Relaxed structures: Ga5AlP3As3

One point defect at a time was put into Ga5AlP3As3: P vacancy (site 1 of 3); As vacancy (site 2 of 3). The perfect cell has 24 atoms. Its lattice was held, and the atoms relaxed.

Ga5AlP3As3 (Pm), relaxed in PBE (VASP):
{"group": "Pm", "cell": {"a": 5.614, "b": 3.979, "c": 11.938, "beta": 90.0}, "sites": [["Al", "1a", 0.0094, 0, 0.0014], ["As", "1a", 0.2492, 0, 0.4969], ["As", "1b", 0.7503, 0.5, 0.6673], ["As", "1b", 0.751, 0.5, 0.0025], ["Ga", "1a", 0.0082, 0, 0.6717], ["Ga", "1a", 0.9914, 0, 0.3273], ["Ga", "1b", 0.4908, 0.5, 0.8347], ["Ga", "1b", 0.4917, 0.5, 0.171], ["Ga", "1b", 0.5083, 0.5, 0.4937], ["P", "1a", 0.2492, 0, 0.1672], ["P", "1a", 0.2505, 0, 0.8364], ["P", "1b", 0.7502, 0.5, 0.3297]]}

A neutral P vacancy (site 1 of 3) in Ga5AlP3As3 (Pm), 24-atom cell, spin-polarized, relaxed in PBE (VASP):
23
Lattice="3.9787 0.0003 -5.6138 3.9787 -0.0003 5.6138 3.9787 -11.9377 0" pbc="T T T"
P 3.979 -1.724 -4.212
Ga 5.958 -9.906 -2.89
Ga 5.971 -1.948 -2.854
Ga 5.973 -6.062 -2.765
As 5.945 -11.875 -1.376
As 9.97 -11.875 -1.376
P 5.96 -8.04 -1.409
As 5.968 -3.968 -1.405
Ga 7.957 -8.004 -0.083
Ga 3.979 -8.493 0.02
Al 3.979 0 0.046
Al 3.979 -11.51 0.136
Ga 3.979 -4.03 0.061
Ga 7.957 -3.787 0.055
P 7.957 -9.935 1.366
As 3.979 -6.223 1.37
As 7.957 -5.945 1.386
P 3.979 -1.999 1.398
Ga 5.978 -9.906 2.724
Ga 5.963 -6.062 2.849
Ga 5.965 -1.948 2.76
P 5.977 -8.04 4.205
As 5.968 -3.968 4.209

A neutral As vacancy (site 2 of 3) in Ga5AlP3As3 (Pm), 24-atom cell, relaxed in PBE (VASP):
23
Lattice="3.9787 0.0003 -5.6138 3.9787 -0.0003 5.6138 3.9787 -11.9377 0" pbc="T T T"
Al 7.957 -11.914 -5.552
P 7.957 -9.869 -4.241
P 3.979 -1.944 -4.188
Ga 6.125 -5.846 -2.955
Ga 5.963 -9.871 -2.854
Ga 5.938 -1.991 -2.781
P 6.038 -7.876 -1.517
As 5.99 -11.885 -1.369
As 9.924 -11.885 -1.369
As 5.866 -4.007 -1.298
Ga 3.979 -8.242 -0.385
Ga 7.957 -8.008 -0.044
Ga 7.957 -3.896 -0.012
Al 3.979 -0.063 0.124
Ga 3.979 -4.321 0.486
P 7.957 -9.952 1.394
As 7.957 -5.967 1.377
P 3.979 -2.054 1.507
Ga 5.811 -5.846 2.659
Ga 5.974 -9.871 2.76
Ga 5.998 -1.992 2.833
P 5.898 -7.876 4.097
As 6.07 -4.008 4.316
